Relaxed structures: Ta2NbCN2

Shear strain was applied to Ta2NbCN2 between [100] and [010]. The strain is the decrease of the right angle between them, in hundredths of a radian. Indices refer to the conventional cell of the ordered crystal (Pm). On the hexagonal axes of the simpler crystal in which C and N aren't told apart, [010] is of the type <0001> and [100] is of the type <11-20>. Only the atoms relaxed in the strained cells.

Ta2NbCN2 (Pm), relaxed in HISS+SOC:
{"group": "Pm", "cell": {"a": 5.16, "b": 2.91, "c": 5.242, "beta": 119.41}, "sites": [["C", "1a", 0.3908, 0, 0.0009], ["N", "1a", 0.0007, 0, 0.3895], ["N", "1a", 0.6147, 0, 0.6089], ["Nb", "1b", 0.3358, 0.5, 0.6694], ["Ta", "1a", 0.9914, 0, 0.0001], ["Ta", "1b", 0.6667, 0.5, 0.3312]]}

Ta2NbCN2 (Pm), +1.5% shear strain between [100] and [010], relaxed in r2SCAN:
6
Lattice="-2.5946 -0.0195 4.5978 -0.022 -2.9276 0 5.2021 0.039 0.0011" pbc="T T T"
C 2.008 -2.907 0.009
Ta 5.159 0.035 0.001
Ta 2.597 -1.444 1.526
N 4.193 0.029 1.787
N 1.621 0.011 2.801
Nb -0.002 -1.463 3.076

Ta2NbCN2 (Pm), +1.5% shear strain between [100] and [010], relaxed in PBEsol:
6
Lattice="-2.5796 -0.0193 4.5751 -0.0218 -2.9114 0 5.1703 0.0388 0.0001" pbc="T T T"
C 2.006 -2.89 0.005
Ta 5.127 0.034 0
Ta 2.58 -1.435 1.52
N -1.005 -0.01 1.787
N 1.602 0.011 2.781
Nb -0.003 -1.455 3.057

Ta2NbCN2 (Pm), +1.5% shear strain between [100] and [010], relaxed in HSE06:
6
Lattice="-2.5845 -0.0194 4.5798 -0.0219 -2.9165 0 5.1799 0.0388 -0.0001" pbc="T T T"
C 2.002 -2.896 0.003
Ta 5.137 0.036 0.001
Ta 2.586 -1.438 1.519
N -1.004 -0.01 1.784
N 1.608 0.011 2.789
Nb -0.002 -1.458 3.063

Ta2NbCN2 (Pm), +1.5% shear strain between [100] and [010], relaxed in HISS+SOC:
6
Lattice="-2.5741 -0.0193 4.5663 -0.0218 -2.9097 0 5.1595 0.0388 0.0002" pbc="T T T"
C 1.992 -2.889 0.004
Ta 5.115 0.036 0.001
Ta 2.576 -1.435 1.512
N -0.999 -0.01 1.778
N 1.604 0.011 2.78
Nb -0.002 -1.454 3.057

Ta2NbCN2 (Pm), +3% shear strain between [100] and [010], relaxed in r2SCAN:
6
Lattice="-2.5946 -0.0389 4.5978 -0.0439 -2.9276 0 5.2021 0.078 0.0011" pbc="T T T"
C 1.986 -2.886 0.009
Ta 5.159 0.07 0.001
Ta 2.586 -1.423 1.526
N 4.193 0.058 1.787
N 1.621 0.022 2.801
Nb -0.014 -1.462 3.076

Ta2NbCN2 (Pm), +3% shear strain between [100] and [010], relaxed in PBEsol:
6
Lattice="-2.5796 -0.0387 4.5751 -0.0437 -2.9114 0 5.1703 0.0776 0.0001" pbc="T T T"
C 1.984 -2.868 0.005
Ta 5.127 0.069 0
Ta 2.569 -1.415 1.52
N -1.005 -0.02 1.787
N 1.603 0.021 2.782
Nb -0.014 -1.454 3.057

Ta2NbCN2 (Pm), +3% shear strain between [100] and [010], relaxed in HSE06:
6
Lattice="-2.5845 -0.0388 4.5798 -0.0437 -2.9165 0 5.1799 0.0777 -0.0001" pbc="T T T"
C 1.98 -2.875 0.003
Ta 5.137 0.072 0
Ta 2.575 -1.418 1.519
N -1.004 -0.02 1.784
N 1.609 0.022 2.789
Nb -0.013 -1.457 3.063

Ta2NbCN2 (Pm), +3% shear strain between [100] and [010], relaxed in HISS+SOC:
6
Lattice="-2.5741 -0.0387 4.5663 -0.0436 -2.9097 0 5.1595 0.0775 0.0002" pbc="T T T"
C 1.97 -2.869 0.004
Ta 5.115 0.071 0.001
Ta 2.565 -1.415 1.512
N -0.999 -0.019 1.778
N 1.605 0.022 2.78
Nb -0.013 -1.454 3.057

Ta2NbCN2 (Pm), +4.5% shear strain between [100] and [010], relaxed in r2SCAN:
6
Lattice="-2.5946 -0.0584 4.5978 -0.0659 -2.9276 0 5.2021 0.117 0.0011" pbc="T T T"
C 1.963 -2.864 0.009
Ta 5.159 0.104 0.001
Ta 2.574 -1.403 1.526
N -1.008 -0.03 1.786
N 1.622 0.033 2.802
Nb -0.025 -1.461 3.076

Ta2NbCN2 (Pm), +4.5% shear strain between [100] and [010], relaxed in PBEsol:
6
Lattice="-2.5796 -0.058 4.5751 -0.0655 -2.9114 0 5.1703 0.1163 0.0001" pbc="T T T"
C 1.962 -2.847 0.005
Ta 5.127 0.103 0
Ta 2.558 -1.395 1.52
N -1.004 -0.03 1.786
N 1.603 0.032 2.782
Nb -0.025 -1.453 3.057

Ta2NbCN2 (Pm), +4.5% shear strain between [100] and [010], relaxed in r2SCAN+SOC:
6
Lattice="-2.5941 -0.0583 4.5964 -0.0659 -2.9263 0 5.2012 0.1169 0.0012" pbc="T T T"
C 1.962 -2.863 0.009
Ta 5.158 0.104 0.001
Ta 2.574 -1.402 1.525
N 4.193 0.088 1.786
N 1.622 0.033 2.802
Nb -0.024 -1.461 3.075

Ta2NbCN2 (Pm), +4.5% shear strain between [100] and [010], relaxed in HSE06:
6
Lattice="-2.5845 -0.0581 4.5798 -0.0656 -2.9165 0 5.1799 0.1165 -0.0001" pbc="T T T"
C 1.958 -2.854 0.003
Ta 5.137 0.106 0
Ta 2.563 -1.398 1.519
N -1.003 -0.03 1.784
N 1.609 0.033 2.789
Nb -0.025 -1.457 3.063

Ta2NbCN2 (Pm), +4.5% shear strain between [100] and [010], relaxed in HISS+SOC:
6
Lattice="-2.5741 -0.058 4.5663 -0.0654 -2.9097 0 5.1595 0.1163 0.0002" pbc="T T T"
C 1.948 -2.848 0.004
Ta 5.114 0.106 0
Ta 2.554 -1.395 1.512
N -0.998 -0.029 1.778
N 1.605 0.033 2.781
Nb -0.024 -1.453 3.058
